Relaxed structures: Ge2BiSbTe5

In Ge2BiSbTe5, every Bi atom was replaced by Sc, Ga or In. Each began in the structure of Ge2BiSbTe5, and the atoms and the lattice relaxed within its symmetry.

Ge2BiSbTe5 (Cm), relaxed in rev-vdW-DF2 (CP2K):
{"group": "Cm", "cell": {"a": 13.714, "b": 6.186, "c": 9.698, "beta": 133.96}, "sites": [["Bi", "2a", 0.3098, 0, 0.2032], ["Ge", "2a", 0.0781, 0, 0.3578], ["Ge", "2a", 0.485, 0, 0.9786], ["Sb", "2a", 0.1783, 0.5, 0.7866], ["Te", "2a", 0.0034, 0, 0.0066], ["Te", "2a", 0.1168, 0.5, 0.417], ["Te", "2a", 0.2109, 0, 0.8047], ["Te", "2a", 0.3137, 0.5, 0.2253], ["Te", "2a", 0.404, 0, 0.6202]]}

Ge2ScSbTe5 (Cm), relaxed in r2SCAN (VASP):
{"group": "Cm", "cell": {"a": 13.428, "b": 5.999, "c": 9.481, "beta": 133.32}, "sites": [["Ge", "2a", 0.0735, 0, 0.3529], ["Ge", "2a", 0.4818, 0, 0.979], ["Sb", "2a", 0.1768, 0.5, 0.7801], ["Sc", "2a", 0.3185, 0, 0.2282], ["Te", "2a", 0.0208, 0, 0.019], ["Te", "2a", 0.0967, 0.5, 0.3947], ["Te", "2a", 0.2204, 0, 0.8335], ["Te", "2a", 0.3093, 0.5, 0.2062], ["Te", "2a", 0.4021, 0, 0.6064]]}

Ge2ScSbTe5 (Cm), relaxed in PBEsol (GPAW):
{"group": "Cm", "cell": {"a": 13.164, "b": 5.916, "c": 9.322, "beta": 134.02}, "sites": [["Ge", "2a", 0.0808, 0, 0.3628], ["Ge", "2a", 0.4853, 0, 0.9825], ["Sb", "2a", 0.1824, 0.5, 0.7867], ["Sc", "2a", 0.3184, 0, 0.2268], ["Te", "2a", 0.0161, 0, 0.0117], ["Te", "2a", 0.1017, 0.5, 0.3961], ["Te", "2a", 0.2134, 0, 0.8241], ["Te", "2a", 0.3063, 0.5, 0.2094], ["Te", "2a", 0.3956, 0, 0.5998]]}

Ge2ScSbTe5 (Cm), relaxed in rev-vdW-DF2 (CP2K):
{"group": "Cm", "cell": {"a": 13.446, "b": 6.053, "c": 9.501, "beta": 133.85}, "sites": [["Ge", "2a", 0.0776, 0, 0.3556], ["Ge", "2a", 0.4815, 0, 0.9814], ["Sb", "2a", 0.1819, 0.5, 0.7897], ["Sc", "2a", 0.3206, 0, 0.2282], ["Te", "2a", 0.0187, 0, 0.0098], ["Te", "2a", 0.101, 0.5, 0.3966], ["Te", "2a", 0.2124, 0, 0.8271], ["Te", "2a", 0.3088, 0.5, 0.2132], ["Te", "2a", 0.3976, 0, 0.5983]]}

Ge2GaSbTe5 (Cm), unstable to distortion according to a learned potential, relaxed in PBEsol (GPAW):
{"group": "Cm", "cell": {"a": 12.87, "b": 5.892, "c": 9.16, "beta": 133.86}, "sites": [["Ga", "2a", 0.3149, 0, 0.2097], ["Ge", "2a", 0.086, 0, 0.3706], ["Ge", "2a", 0.4873, 0, 0.9794], ["Sb", "2a", 0.1928, 0.5, 0.8066], ["Te", "2a", 0.0178, 0, 0.0093], ["Te", "2a", 0.1003, 0.5, 0.3993], ["Te", "2a", 0.2046, 0, 0.808], ["Te", "2a", 0.3047, 0.5, 0.2213], ["Te", "2a", 0.3916, 0, 0.5959]]}

Ge2GaSbTe5 (Cm), unstable to distortion according to a learned potential, relaxed in rev-vdW-DF2 (CP2K):
{"group": "Cm", "cell": {"a": 13.162, "b": 6.047, "c": 9.37, "beta": 133.61}, "sites": [["Ga", "2a", 0.3197, 0, 0.2142], ["Ge", "2a", 0.0799, 0, 0.3598], ["Ge", "2a", 0.4816, 0, 0.9737], ["Sb", "2a", 0.1903, 0.5, 0.8056], ["Te", "2a", 0.018, 0, 0.007], ["Te", "2a", 0.1043, 0.5, 0.4036], ["Te", "2a", 0.2043, 0, 0.8122], ["Te", "2a", 0.3077, 0.5, 0.2246], ["Te", "2a", 0.3942, 0, 0.5994]]}

Ge2InSbTe5 (Cm), relaxed in r2SCAN (VASP):
{"group": "Cm", "cell": {"a": 13.368, "b": 6.063, "c": 9.726, "beta": 133.32}, "sites": [["Ge", "2a", 0.0206, 0.5, 0.0294], ["Ge", "2a", 0.2159, 0.5, 0.6354], ["In", "2a", 0.1186, 0, 0.8222], ["Sb", "2a", 0.3928, 0.5, 0.2153], ["Te", "2a", 0.097, 0.5, 0.7817], ["Te", "2a", 0.1802, 0, 0.5885], ["Te", "2a", 0.2796, 0.5, 0.3753], ["Te", "2a", 0.406, 0, 0.1838], ["Te", "2a", 0.4892, 0.5, 0.9685]]}

Ge2InSbTe5 (Cm), relaxed in PBEsol (GPAW):
{"group": "Cm", "cell": {"a": 13.088, "b": 5.958, "c": 9.343, "beta": 133.96}, "sites": [["Ge", "2a", 0.0841, 0, 0.3678], ["Ge", "2a", 0.4884, 0, 0.9818], ["In", "2a", 0.3114, 0, 0.2064], ["Sb", "2a", 0.1852, 0.5, 0.7967], ["Te", "2a", 0.0104, 0, 0.0093], ["Te", "2a", 0.1089, 0.5, 0.4082], ["Te", "2a", 0.2084, 0, 0.8035], ["Te", "2a", 0.3076, 0.5, 0.2187], ["Te", "2a", 0.3954, 0, 0.6076]]}

Ge2InSbTe5 (Cm), relaxed in rev-vdW-DF2 (CP2K):
{"group": "Cm", "cell": {"a": 13.378, "b": 6.115, "c": 9.574, "beta": 133.6}, "sites": [["Ge", "2a", 0.0798, 0, 0.3602], ["Ge", "2a", 0.4853, 0, 0.9759], ["In", "2a", 0.3103, 0, 0.2015], ["Sb", "2a", 0.183, 0.5, 0.796], ["Te", "2a", 0.0128, 0, 0.0102], ["Te", "2a", 0.1086, 0.5, 0.4126], ["Te", "2a", 0.2095, 0, 0.8066], ["Te", "2a", 0.3119, 0.5, 0.2251], ["Te", "2a", 0.3989, 0, 0.6118]]}

Ge2InSbTe5 (Cm), held on the lattice of Ge2BiSbTe5, relaxed in r2SCAN (VASP):
{"group": "Cm", "cell": {"a": 13.677, "b": 6.129, "c": 9.642, "beta": 133.16}, "sites": [["Ge", "2a", 0.0754, 0, 0.3607], ["Ge", "2a", 0.4902, 0, 0.9738], ["In", "2a", 0.2948, 0, 0.1843], ["Sb", "2a", 0.1766, 0.5, 0.7836], ["Te", "2a", 0.021, 0, 0.0265], ["Te", "2a", 0.0825, 0.5, 0.4012], ["Te", "2a", 0.2285, 0, 0.821], ["Te", "2a", 0.3194, 0.5, 0.2223], ["Te", "2a", 0.4115, 0, 0.6264]]}

Ge2InSbTe5 (Cm), held on the lattice of Ge2BiSbTe5, relaxed in PBEsol (GPAW):
{"group": "Cm", "cell": {"a": 13.425, "b": 6.048, "c": 9.499, "beta": 134.67}, "sites": [["Ge", "2a", 0.0846, 0, 0.3686], ["Ge", "2a", 0.4926, 0, 0.9838], ["In", "2a", 0.3029, 0, 0.2], ["Sb", "2a", 0.1822, 0.5, 0.7937], ["Te", "2a", 0.0114, 0, 0.0121], ["Te", "2a", 0.0956, 0.5, 0.4018], ["Te", "2a", 0.2182, 0, 0.8108], ["Te", "2a", 0.313, 0.5, 0.2177], ["Te", "2a", 0.3995, 0, 0.6114]]}

Ge2InSbTe5 (Cm), held on the lattice of Ge2BiSbTe5, relaxed in rev-vdW-DF2 (CP2K):
{"group": "Cm", "cell": {"a": 13.769, "b": 6.199, "c": 9.721, "beta": 134.52}, "sites": [["Ge", "2a", 0.0804, 0, 0.3611], ["Ge", "2a", 0.4898, 0, 0.9788], ["In", "2a", 0.3013, 0, 0.1933], ["Sb", "2a", 0.1804, 0.5, 0.7945], ["Te", "2a", 0.0133, 0, 0.0111], ["Te", "2a", 0.0948, 0.5, 0.4063], ["Te", "2a", 0.2186, 0, 0.812], ["Te", "2a", 0.318, 0.5, 0.2269], ["Te", "2a", 0.4035, 0, 0.616]]}
